Relaxed structures: La2NiLiGe4

In La2NiLiGe4, every Ge atom was replaced by Si or Sn. Each began in the structure of La2NiLiGe4, and the atoms and the lattice relaxed within its symmetry.

La2NiLiGe4 (Amm2), relaxed in r2SCAN (VASP):
{"group": "Amm2", "cell": {"a": 4.222, "b": 4.341, "c": 17.397}, "sites": [["Ge", "2a", 0, 0, 0.3545], ["Ge", "2a", 0, 0, 0.6556], ["Ge", "2b", 0.5, 0, 0.5732], ["Ge", "2b", 0.5, 0, 0.8551], ["La", "2a", 0, 0, 0.9992], ["La", "2b", 0.5, 0, 0.2137], ["Li", "2b", 0.5, 0, 0.4332], ["Ni", "2a", 0, 0, 0.792]]}

La2NiLiSi4 (Amm2), relaxed in PBEsol (VASP):
{"group": "Amm2", "cell": {"a": 4.063, "b": 4.176, "c": 17.128}, "sites": [["La", "2a", 0, 0, 0.9998], ["La", "2b", 0.5, 0, 0.2129], ["Li", "2b", 0.5, 0, 0.4359], ["Ni", "2a", 0, 0, 0.7901], ["Si", "2a", 0, 0, 0.353], ["Si", "2a", 0, 0, 0.6536], ["Si", "2b", 0.5, 0, 0.5772], ["Si", "2b", 0.5, 0, 0.854]]}

La2NiLiSn4 (Amm2), relaxed in PBEsol (VASP):
{"group": "Amm2", "cell": {"a": 4.511, "b": 4.459, "c": 18.723}, "sites": [["La", "2a", 0, 0, 0.0007], ["La", "2b", 0.5, 0, 0.7848], ["Li", "2b", 0.5, 0, 0.5653], ["Ni", "2a", 0, 0, 0.2101], ["Sn", "2a", 0, 0, 0.3416], ["Sn", "2a", 0, 0, 0.6441], ["Sn", "2b", 0.5, 0, 0.1452], ["Sn", "2b", 0.5, 0, 0.4316]]}

La2NiLiSn4 (Amm2), held on the lattice of La2NiLiGe4, relaxed in r2SCAN (VASP):
{"group": "Amm2", "cell": {"a": 4.224, "b": 4.341, "c": 17.394}, "sites": [["La", "2a", 0, 0, 0.0015], ["La", "2b", 0.5, 0, 0.2139], ["Li", "2b", 0.5, 0, 0.4319], ["Ni", "2a", 0, 0, 0.7908], ["Sn", "2a", 0, 0, 0.3578], ["Sn", "2a", 0, 0, 0.6564], ["Sn", "2b", 0.5, 0, 0.5645], ["Sn", "2b", 0.5, 0, 0.8597]]}

La2NiLiSn4 (Amm2), held on the lattice of La2NiLiGe4, relaxed in PBEsol (VASP):
{"group": "Amm2", "cell": {"a": 4.196, "b": 4.274, "c": 17.252}, "sites": [["La", "2a", 0, 0, 0.0017], ["La", "2b", 0.5, 0, 0.214], ["Li", "2b", 0.5, 0, 0.4319], ["Ni", "2a", 0, 0, 0.7905], ["Sn", "2a", 0, 0, 0.3585], ["Sn", "2a", 0, 0, 0.6559], ["Sn", "2b", 0.5, 0, 0.564], ["Sn", "2b", 0.5, 0, 0.86]]}
